CaTeO4 (Cmcm)

This crystal was derived from CaSO4 (Cmcm) by replacing S by Te.

Our DFT code relaxed the cell in r2SCAN, with our DFT code's soft PAW datasets, plane waves to 500 eV, Gaussian smearing of 0.02 eV. That geometry also served for the hybrid HSE06@PBE (GPAW). A copy was also relaxed with PBEsol (our DFT code).

Computing times, on virtual CPUs of a shared Intel Xeon (Granite Rapids) server
Method | k-points | One run
r2SCAN (our DFT code) | 5×5×3 | 44 s on 1 CPU
r2SCAN (VASP) | 5×5×3 | not given
PBEsol (our DFT code) | 5×5×3 | 22 s on 1 CPU
mBJ (VASP) | 5×5×3 | not given
HSE06@PBE (GPAW) | 3×3×2 | not given
One run is the wall time to compute the 12-atom cell from scratch, at fixed geometry with those k-points, plus any analysis of its bands, orbitals and charges, which differs between methods.

A machine-learned potential finds that this structure, once disturbed, distorts and gains at least 7 meV per atom. Spin-orbit coupling is left out of the properties listed below, though the crystal holds Te.

The crystal is orthorhombic (Cmcm). Its primitive cell in extended XYZ format, in Å:
12
Lattice="3.7242 -3.3585 0 3.7242 3.3585 0 0 0 7.3233" pbc="T T T"
O 1.448 0.207 5.492
O 6 -0.207 1.831
O 6 0.207 5.492
O 1.448 -0.207 1.831
O 3.724 -1.318 0.424
O 3.724 1.318 4.086
O 3.724 -1.318 3.238
O 3.724 1.318 6.899
Te 3.724 2.466 5.492
Te 3.724 -2.466 1.831
Ca 3.724 -0.786 5.492
Ca 3.724 0.786 1.831

Property | r2SCAN | HSE06@PBE | PBEsol
Band gap (eV) | 2.99 | 4.21 | 2.22
Formation energy (eV/atom) | −1.787 | n/a | −1.675
Volume per atom (Å³) | 15.27 | n/a | 15.15
Mean static permittivity | n/a | n/a | 10.0
Bulk modulus (GPa) | n/a | n/a | 49

In r2SCAN the gap is indirect; the valence edge is mainly O p; the conduction edge is mainly O p and Te s. The machine-learned potential MACE-MPA-0 disagrees on the bulk modulus, giving 29 GPa.

At 0 K, r2SCAN finds no imaginary vibration at the zone centre, though the machine-learned potential MACE-MPA-0 finds it unstable, with imaginary vibration in a supercell of 48 atoms (down to 63i cm⁻¹).